Crystal record: CoGa2 (I4/mmm)

The starting structure is a calculated one from the Alexandria database (agm005540986).

Method
Our DFT code relaxed the cell in r2SCAN, with our DFT code's soft PAW datasets, plane waves to 500 eV, Gaussian smearing of 0.1 eV. That geometry also served for the hybrid HSE06 (our DFT code). A copy was also relaxed with PBEsol (our DFT code) and the machine-learned potential MACE-MPA-0.

Computing times, on virtual CPUs of a shared Intel Xeon server
Method | k-points | One run
r2SCAN (our DFT code) | 10×10×10 | 54 s on 1 CPU
r2SCAN (GPAW) | 10×10×10 | not given
PBEsol (our DFT code) | 10×10×10 | 34 s on 1 CPU
TM (VASP) | 10×10×10 | not given
r2SCAN+rVV10 (our DFT code) | 10×10×10 | 2 min on 2 CPUs
HSE06 (our DFT code) | 10×10×10 | 47 s on 12 CPUs
MACE-MPA-0 | n/a | under 1 s on 1 CPU
PBEsol+DMFT (w2dynamics) | 10×10×10 | not given
One run is the wall time to compute the 6-atom cell from scratch, at fixed geometry with those k-points, plus any analysis of its bands, orbitals and charges, which differs between methods. DMFT's k-points and times are for primitive cells, which can have fewer atoms, and one run covers its bands and all the iterations of its loop.

The properties listed below are for a state with no moment on Co. HSE06 tends to make a metal's bands too wide and its moments too large, so a GGA is often nearer to measurement. The density of states is a broadened average over interpolated bands, and can be 20% or more from the value at the Fermi level itself.

Properties
Property | r2SCAN | HSE06 | PBEsol | MACE-MPA-0
Formation energy (eV/atom) | −0.143 | n/a | −0.247 | −0.221
Volume per atom (Å³) | 14.65 | n/a | 14.54 | 15.31
Bulk modulus (GPa) | n/a | n/a | 131 | 98
Density of states at E_F (states/eV per atom) | 0.53 | 0.41 | 0.55 | n/a
Shear modulus (GPa) | n/a | n/a | 62 | 47
Debye temperature from elasticity (K) | n/a | n/a | 391 | 341
Highest phonon at Γ (cm⁻¹) | n/a | n/a | 303 | 268

It has no band gap in r2SCAN, and the states at the Fermi level are mainly Co d. It has none in HSE06 either. Dynamical mean-field theory (PBEsol+DMFT in w2dynamics; U = 7.3 eV and J = 0.88 eV on Co d) describes the paramagnet at 600 K. Such results depend on U and J. The paramagnet is a Fermi liquid. It has a mass enhancement of 1.3 and no large unscreened d moment.

Stability
At 0 K, PBEsol finds no imaginary vibration at the zone centre.

Structure
The crystal is tetragonal (I4/mmm). Its primitive cell in POSCAR format:
CoGa2
1.0
0 -3.9667 0
-3.9667 0 0
1.9834 -1.9834 -5.5875
Co Ga
2 4
Direct
0.1168 0.8832 0.7664
0.8832 0.1168 0.2336
0.5 0 0
0 0.5 0
0.75 0.75 0.5
0.25 0.25 0.5